CaAgGa2Ge (I4mm)

CaAgGa2Ge was built from CaPdGa2Ge (I4mm) by replacing Pd by Ag.

We optimised the atoms and lattice with plane-wave r2SCAN in our DFT code, keeping the symmetry. For comparison we relaxed it with PBEsol (our DFT code).

Computing times, on virtual CPUs of a shared AMD EPYC server
Method | k-points | One run
r2SCAN (our DFT code) | 10×10×10 | 77 s on 1 CPU
PBEsol (our DFT code) | 10×10×10 | 49 s on 1 CPU
r2SCAN+rVV10 (VASP) | 10×10×10 | not given
r2SCAN-L (VASP) | 10×10×10 | not given
HSE06 (our DFT code) | 8×8×8 | 1.8 min on 6 CPUs
HSE12 (our DFT code) | 8×8×8 | 91 s on 6 CPUs
One run is the wall time to compute the 5-atom cell from scratch, at fixed geometry with those k-points, plus any analysis of its bands, orbitals and charges, which differs between methods.

The plasma energy is the unscreened one, from the bands' slopes on the Fermi surface, which was sampled on a fine grid of its own, and not on the k-mesh. It is not the plasmon's energy, which is shifted by transitions between bands. Among metals that have been measured, Drude fits to optical data mostly come within 10% of such values for simple and noble metals. They are up to about 40% lower for transition metals and their compounds, and lower still for strongly correlated ones. The mean over directions is a root mean square, and can be far from the value in any one direction: here the values in the basal plane and along c differ by a factor of up to 2.6. The resistivity is only the part that phonons cause in a perfect, ordered crystal, by the Boltzmann equation with harmonic phonons and no thermal expansion. In tests, half of 74 compounds measured 1.1 to 2 times r2SCAN's value, or 1.2 to 2.1 times PBEsol's, in part from their defects. A quarter measured more, carbides often several times as much, and a few about a third less than was computed. The mean over directions is the inverse of the mean conductivity, and is near a polycrystal's value.

The crystal is tetragonal (I4mm). Its primitive cell in extended XYZ format, in Å:
5
Lattice="0 -4.1997 0 -4.1997 0 0 2.0999 -2.0999 -5.743" pbc="T T T"
Ca -2.1 -2.1 -5.716
Ga -2.1 -4.2 -2.895
Ga 0 -2.1 -2.895
Ge 0 -4.2 -4.505
Ag -2.1 -2.1 -1.314

At 0 K, r2SCAN finds no imaginary vibration in a supercell of 320 atoms.

Formation energy (eV/atom): r2SCAN gives −0.368, PBEsol gives −0.384
Volume per atom (Å³): r2SCAN gives 20.26, PBEsol gives 19.87
Resistivity from phonons at 300 K (mean over directions), in μΩ cm: r2SCAN gives 19.2, PBEsol gives 18.4
Drude plasma energy (mean over directions), in eV: r2SCAN gives 4.70, PBEsol gives 4.80

It has no band gap in r2SCAN. It has none in HSE06 or HSE12 either.